Computed properties of MgB2Se2S2 (Cm)

This crystal was derived from MgB2S4 (I4/m) by replacing 50% of the S by Se in an ordered pattern.

We optimised the atoms and lattice with plane-wave r2SCAN in our DFT code, keeping the symmetry. We then ran the hybrid HSE06 (VASP) on the result. For comparison we relaxed it with PBEsol (our DFT code).

Computing times, on virtual CPUs of a shared AMD EPYC server
Method | k-points | One run
r2SCAN (our DFT code) | 6×6×6 | 61 s on 1 CPU
PBEsol (our DFT code) | 6×6×6 | 52 s on 1 CPU
r2SCAN+D3(BJ)-ATM (our DFT code) | 6×6×6 | 40 s on 1 CPU
HSE06 (VASP) | 3×3×3 | not given
B3LYP+SOC (our DFT code) | 3×3×3 | 1.9 min on 2 CPUs
One run is the wall time to compute the 7-atom cell from scratch, at fixed geometry with those k-points, plus any analysis of its bands, orbitals and charges, which differs between methods.

The formation energy's elemental references include the S8 molecule.

Band gap (eV): r2SCAN gives 1.99, HSE06 gives 2.62, PBEsol gives 1.54
Formation energy (eV/atom): r2SCAN gives −0.593, PBEsol gives −0.511
Volume per atom (Å³): r2SCAN gives 19.08, PBEsol gives 18.31
Mean static permittivity: r2SCAN gives 9.5, PBEsol gives 13.2
Bulk modulus (GPa): PBEsol gives 37
Harmonic-mean electron mass (m_e): r2SCAN gives 0.547, PBEsol gives 0.537

In r2SCAN the gap is indirect; the valence edge is mainly Se p and S p. M11-L in the program VASP has no result, as it failed a test of convergence. The cohesive energies that follow leave out zero-point motion and spin-orbit coupling. Auxiliary-field quantum Monte Carlo (AFQMC, in our DFT code with VASP) gives a cohesive energy of 4.17 ± 0.05 eV/atom at the r2SCAN geometry, while PBEsol gives 4.47, r2SCAN gives 4.16, Hartree-Fock gives 2.60 and the RPA on Hartree-Fock's orbitals gives 3.85.

At 0 K, r2SCAN finds no imaginary vibration at the zone centre. Its r2SCAN energy of mixing from MgB2S4 and MgB2Se4 in the I4/m structure is +7 meV/atom.

data_MgB2Se2S2
_symmetry_space_group_name_H-M 'Cm'
_symmetry_Int_Tables_number 8
_cell_length_a 9.988
_cell_length_b 5.352
_cell_length_c 7.054
_cell_angle_alpha 90
_cell_angle_beta 134.9
_cell_angle_gamma 90
loop_
_atom_site_label
_atom_site_fract_x
_atom_site_fract_y
_atom_site_fract_z
B1 0.4929 0.2499 0.4904
Mg1 0.002 0 0.017
Se1 0.1444 0 0.8069
S1 0.8621 0 0.2126
Se2 0.6591 0 0.5065
S2 0.3467 0 0.4763

Mg has 2 S at 2.56 to 2.57 and 2 Se at 2.68 to 2.70 Å; B has 2 S at 1.93 and 2 Se at 2.07 Å.